Relaxed structures: W3MoTe8

Biaxial strain was applied to W3MoTe8 in the (001) plane. Positive strain is tensile. Indices refer to the conventional cell of the ordered crystal (Pm). The atoms and the rest of the lattice relaxed, so that the only stress is the imposed one.

W3MoTe8 (Pm), +1% biaxial strain in the (001) plane, relaxed in PBE+D3(BJ) (VASP):
{"group": "Pm", "cell": {"a": 6.34, "b": 3.523, "c": 13.343, "beta": 91.96}, "sites": [["Mo", "1a", 0.5892, 0, 0.5002], ["Te", "1a", 0.2029, 0, 0.5988], ["Te", "1a", 0.3217, 0, 0.1482], ["Te", "1a", 0.6507, 0, 0.886], ["Te", "1a", 0.8361, 0, 0.338], ["Te", "1b", 0.1446, 0.5, 0.8361], ["Te", "1b", 0.3323, 0.5, 0.3872], ["Te", "1b", 0.6983, 0.5, 0.6473], ["Te", "1b", 0.8137, 0.5, 0.098], ["W", "1a", 0.0543, 0, 0.9839], ["W", "1b", 0.4103, 0.5, 0.0003], ["W", "1b", 0.946, 0.5, 0.4855]]}

W3MoTe8 (Pm), +2% biaxial strain in the (001) plane, relaxed in PBE+D3(BJ) (VASP):
{"group": "Pm", "cell": {"a": 6.401, "b": 3.558, "c": 13.228, "beta": 93.97}, "sites": [["Mo", "1a", 0.5717, 0, 0.4996], ["Te", "1a", 0.1928, 0, 0.5983], ["Te", "1a", 0.3489, 0, 0.1491], ["Te", "1a", 0.6599, 0, 0.8864], ["Te", "1a", 0.8104, 0, 0.3376], ["Te", "1b", 0.1508, 0.5, 0.8357], ["Te", "1b", 0.3067, 0.5, 0.3866], ["Te", "1b", 0.6906, 0.5, 0.6474], ["Te", "1b", 0.8401, 0.5, 0.0982], ["W", "1a", 0.0713, 0, 0.9839], ["W", "1b", 0.4287, 0.5, 0.0008], ["W", "1b", 0.9281, 0.5, 0.4857]]}

W3MoTe8 (Pm), +3% biaxial strain in the (001) plane, relaxed in PBE+D3(BJ) (VASP):
{"group": "Pm", "cell": {"a": 6.464, "b": 3.593, "c": 13.122, "beta": 94.03}, "sites": [["Mo", "1a", 0.5716, 0, 0.4994], ["Te", "1a", 0.1924, 0, 0.5978], ["Te", "1a", 0.3495, 0, 0.1493], ["Te", "1a", 0.6596, 0, 0.8868], ["Te", "1a", 0.811, 0, 0.3375], ["Te", "1b", 0.15, 0.5, 0.8356], ["Te", "1b", 0.3071, 0.5, 0.3869], ["Te", "1b", 0.6905, 0.5, 0.6474], ["Te", "1b", 0.8402, 0.5, 0.0979], ["W", "1a", 0.0712, 0, 0.9841], ["W", "1b", 0.4286, 0.5, 0.0007], ["W", "1b", 0.9285, 0.5, 0.4858]]}

W3MoTe8 (Pm), +3% biaxial strain in the (001) plane, other dimensions held, relaxed in PBE+D3(BJ) (VASP):
{"group": "Pm", "cell": {"a": 6.466, "b": 3.593, "c": 13.496, "beta": 92.03}, "sites": [["Mo", "1a", 0.5799, 0, 0.5], ["Te", "1a", 0.1922, 0, 0.5958], ["Te", "1a", 0.3322, 0, 0.145], ["Te", "1a", 0.6591, 0, 0.8888], ["Te", "1a", 0.8278, 0, 0.3413], ["Te", "1b", 0.1515, 0.5, 0.8394], ["Te", "1b", 0.3236, 0.5, 0.3896], ["Te", "1b", 0.6897, 0.5, 0.644], ["Te", "1b", 0.8241, 0.5, 0.0955], ["W", "1a", 0.0641, 0, 0.9843], ["W", "1b", 0.4191, 0.5, 0], ["W", "1b", 0.9366, 0.5, 0.4857]]}
